Relaxed structures: InGa3N2AsP

In InGa3N2AsP, every In atom was replaced by Al or Sb. Each began in the structure of InGa3N2AsP, and the atoms and the lattice relaxed within its symmetry.

InGa3N2AsP (Cm), relaxed in PBE:
{"group": "Cm", "cell": {"a": 11.974, "b": 3.705, "c": 6.415, "beta": 99.79}, "sites": [["As", "2a", 0.4405, 0, 0.8347], ["Ga", "2a", 0.0214, 0, 0.0428], ["Ga", "2a", 0.2351, 0, 0.7896], ["Ga", "2a", 0.2598, 0.5, 0.219], ["In", "2a", 0.48, 0, 0.4521], ["N", "2a", 0.1926, 0, 0.0799], ["N", "2a", 0.4277, 0.5, 0.2745], ["P", "2a", 0.193, 0.5, 0.5574]]}

AlGa3N2AsP (Cm), relaxed in PBE:
{"group": "Cm", "cell": {"a": 11.843, "b": 3.563, "c": 6.219, "beta": 100.98}, "sites": [["Al", "2a", 0.4787, 0, 0.4399], ["As", "2a", 0.4408, 0, 0.8148], ["Ga", "2a", 0.0228, 0, 0.0474], ["Ga", "2a", 0.234, 0, 0.785], ["Ga", "2a", 0.2624, 0.5, 0.2284], ["N", "2a", 0.1967, 0, 0.0829], ["N", "2a", 0.4358, 0.5, 0.3043], ["P", "2a", 0.1788, 0.5, 0.5473]]}
